Relaxed structures: InAlN2

In InAlN2, one Al atom in 9 was replaced by Si, Ga or Sn. All runs used one cell of 36 atoms, in which the atoms and the lattice relaxed.

Si substituting for Al in InAlN2 (P3m1), 1 in 9, relaxed in LDA (VASP):
{"group": "R3m", "cell": {"a": 9.817, "c": 16.332}, "sites": [["Al", "3a", 0, 0, 0.2206], ["Al", "3a", 0, 0, 0.5538], ["Al", "18c", 0.0012, 0.3317, 0.5535], ["In", "9b", 0.1105, 0.221, 0.7209], ["In", "9b", 0.1106, 0.2213, 0.0542], ["In", "9b", 0.1109, 0.2217, 0.3864], ["N", "3a", 0, 0, 0.1075], ["N", "3a", 0, 0, 0.4404], ["N", "3a", 0, 0, 0.7809], ["N", "9b", 0.1036, 0.2073, 0.9192], ["N", "9b", 0.1106, 0.2212, 0.5882], ["N", "9b", 0.1107, 0.5553, 0.9204], ["N", "18c", 0.0005, 0.3338, 0.4402], ["Si", "3a", 0, 0, 0.8873]]}

Ga substituting for Al in InAlN2 (P3m1), 1 in 9, relaxed in LDA (VASP):
{"group": "R3m", "cell": {"a": 9.863, "c": 16.252}, "sites": [["Al", "3a", 0, 0, 0.2209], ["Al", "3a", 0, 0, 0.5541], ["Al", "18c", 0.0007, 0.3334, 0.2208], ["Ga", "3a", 0, 0, 0.8874], ["In", "9b", 0.1099, 0.5549, 0.3868], ["In", "9b", 0.1108, 0.5554, 0.721], ["In", "9b", 0.1111, 0.5555, 0.0539], ["N", "3a", 0, 0, 0.1065], ["N", "3a", 0, 0, 0.4399], ["N", "3a", 0, 0, 0.7704], ["N", "9b", 0.106, 0.553, 0.5885], ["N", "9b", 0.111, 0.5555, 0.254], ["N", "9b", 0.1111, 0.2222, 0.2543], ["N", "18c", 0.0003, 0.3334, 0.4401]]}

Sn substituting for Al in InAlN2 (P3m1), 1 in 9, relaxed in LDA (VASP):
{"group": "R3m", "cell": {"a": 9.927, "c": 16.369}, "sites": [["Al", "3a", 0, 0, 0.2214], ["Al", "3a", 0, 0, 0.5534], ["Al", "18c", 0.0001, 0.3377, 0.8872], ["In", "9b", 0.1061, 0.5531, 0.3847], ["In", "9b", 0.1094, 0.5547, 0.7237], ["In", "9b", 0.1111, 0.5555, 0.054], ["N", "3a", 0, 0, 0.1072], ["N", "3a", 0, 0, 0.4395], ["N", "3a", 0, 0, 0.7641], ["N", "9b", 0.0929, 0.5464, 0.5905], ["N", "9b", 0.1106, 0.5553, 0.2528], ["N", "9b", 0.1111, 0.2222, 0.2542], ["N", "18c", 0.0019, 0.3345, 0.4404], ["Sn", "3a", 0, 0, 0.889]]}
